Relaxed structures: Ba2PbO4

Films of Ba2PbO4 with (001) faces were cut to different thicknesses. Each has the bulk's composition, and bare surfaces. The in-plane lattice was held at the bulk's, and all atoms relaxed.

The (001) surface of Ba2PbO4 (I4/mmm), 6.6 Å film, relaxed in PBEsol (VASP):
7
Lattice="4.3232 0 0 0 4.3232 0 0 0 17.3203" pbc="T T F"
O 2.162 2.162 6.526
Ba 0 0 6.768
O 2.162 0 8.66
O 0 2.162 8.66
Pb 2.162 2.162 8.66
Ba 0 0 10.552
O 2.162 2.162 10.794

The (001) surface of Ba2PbO4 (I4/mmm), 13.3 Å film, relaxed in PBEsol (VASP):
14
Lattice="4.3232 0 0 0 4.3232 0 0 0 23.9481" pbc="T T F"
O 2.162 2.162 6.518
Ba 0 0 6.777
O 2.162 0 8.645
O 0 2.162 8.645
Pb 2.162 2.162 8.647
Ba 0 0 10.578
O 2.162 2.162 10.816
O 0 0 13.132
Ba 2.162 2.162 13.37
Pb 0 0 15.301
O 2.162 0 15.303
O 0 2.162 15.303
Ba 2.162 2.162 17.171
O 0 0 17.43

The (001) surface of Ba2PbO4 (I4/mmm), 19.9 Å film, relaxed in PBEsol (VASP):
21
Lattice="4.3232 0 0 0 4.3232 0 0 0 30.576" pbc="T T F"
O 2.162 2.162 6.515
Ba 0 0 6.772
O 2.162 0 8.64
O 0 2.162 8.64
Pb 2.162 2.162 8.643
Ba 0 0 10.572
O 2.162 2.162 10.812
O 0 0 13.126
Ba 2.162 2.162 13.375
Pb 0 0 15.288
O 2.162 0 15.288
O 0 2.162 15.288
Ba 2.162 2.162 17.201
O 0 0 17.45
O 2.162 2.162 19.764
Ba 0 0 20.004
O 2.162 0 21.936
O 0 2.162 21.936
Pb 2.162 2.162 21.933
Ba 0 0 23.804
O 2.162 2.162 24.061
